Relaxed structures: PtPd2Ge4

In PtPd2Ge4, a fraction x of the Pt atoms was replaced by Ir. Every composition used one cell of 14 atoms with 2 of these sites, and the atoms and the lattice relaxed.

PtPd2Ge4 (P-1), relaxed in r2SCAN (VASP):
{"group": "P-1", "cell": {"a": 3.438, "b": 6.317, "c": 6.356, "alpha": 114.65, "beta": 105.52, "gamma": 90.21}, "sites": [["Ge", "2i", 0.085, 0.4445, 0.1719], ["Ge", "2i", 0.3581, 0.0342, 0.7136], ["Pd", "2i", 0.2609, 0.3135, 0.5204], ["Pt", "1a", 0, 0, 0]]}

PtPd2Ge4 (P-1), relaxed in PBEsol (GPAW):
{"group": "P-1", "cell": {"a": 3.356, "b": 6.31, "c": 6.369, "alpha": 114.71, "beta": 105.19, "gamma": 90.13}, "sites": [["Ge", "2i", 0.0848, 0.4431, 0.1708], ["Ge", "2i", 0.3565, 0.0379, 0.712], ["Pd", "2i", 0.2586, 0.3141, 0.5166], ["Pt", "1a", 0, 0, 0]]}

IrPtPd4Ge8 (P-1), relaxed in PBEsol (GPAW):
{"group": "P-1", "cell": {"a": 6.376, "b": 6.644, "c": 6.839, "alpha": 104.05, "beta": 114.74, "gamma": 105.27}, "sites": [["Ge", "2i", 0.2696, 0.6816, 0.4459], ["Ge", "2i", 0.2723, 0.1752, 0.4363], ["Ge", "2i", 0.323, 0.8433, 0.0372], ["Ge", "2i", 0.3267, 0.3407, 0.045], ["Ir", "1a", 0, 0, 0], ["Pd", "2i", 0.2028, 0.4656, 0.6855], ["Pd", "2i", 0.203, 0.9795, 0.6893], ["Pt", "1c", 0, 0.5, 0]]}

IrPd2Ge4 (P-1), relaxed in PBEsol (GPAW):
{"group": "P-1", "cell": {"a": 3.138, "b": 6.391, "c": 6.434, "alpha": 65.83, "beta": 75.89, "gamma": 89.97}, "sites": [["Ge", "2i", 0.0818, 0.4327, 0.8363], ["Ge", "2i", 0.355, 0.0432, 0.2897], ["Ir", "1a", 0, 0, 0], ["Pd", "2i", 0.2573, 0.3136, 0.4856]]}
